Crystal record: HfTaTi2O8 (Cmmm)

This crystal was built from HfNbTi2O8 (Cmmm; itself made from TiO2 by substitution) by replacing Nb by Ta.

PBEsol: plane-wave DFT (GPAW), gave the structure
SevenNet-l3i5: machine-learned potential, relaxed for itself

Computing times, on virtual CPUs of a shared server
Method | k-points | One run
PBEsol (GPAW) | 7×7×5 | 2.4 min on 8 CPUs
TPSS (VASP) | 7×7×5 | not given
HSE03 (VASP) | 4×4×3 | not given
SevenNet-l3i5 | n/a | under 1 s on 1 CPU
One run is the wall time to compute the 12-atom cell from scratch, at fixed geometry with those k-points, plus any analysis of its bands, orbitals and charges, which differs between methods.

The density of states is a broadened average over interpolated bands, and can be 20% or more from the value at the Fermi level itself. The orbitals' densities at the program's own Fermi level add up to more than the PBEsol density of states. Two such values in three are over 10% too low, and some by half. PBEsol often misses the gap of magnetic compounds like this one. The spins were started parallel, and another order may lie lower.

data_HfTaTi2O8
_symmetry_space_group_name_H-M 'Cmmm'
_symmetry_Int_Tables_number 65
_cell_length_a 6.636
_cell_length_b 6.679
_cell_length_c 6.133
_cell_angle_alpha 90
_cell_angle_beta 90
_cell_angle_gamma 90
loop_
_atom_site_label
_atom_site_fract_x
_atom_site_fract_y
_atom_site_fract_z
O1 0.3034 0 0
O2 0 0.1996 0.2397
O3 0.3114 0 0.5
Ti1 0 0.5 0.2503
Ta1 0 0 0
Hf1 0 0 0.5

At 0 K, SevenNet-l3i5 finds no imaginary vibration in a supercell of 48 atoms.

Formation energy (eV/atom): PBEsol gives −3.092
Spin moment per atom (μB): PBEsol gives 0.08
Volume per atom (Å³): PBEsol gives 11.33, SevenNet-l3i5 gives 11.63
Bulk modulus (GPa): SevenNet-l3i5 gives 203
Density of states within 0.4 eV of E_F (states/eV per atom): PBEsol gives 0.34

It has no band gap in PBEsol, and the states at the Fermi level are mainly Ti d.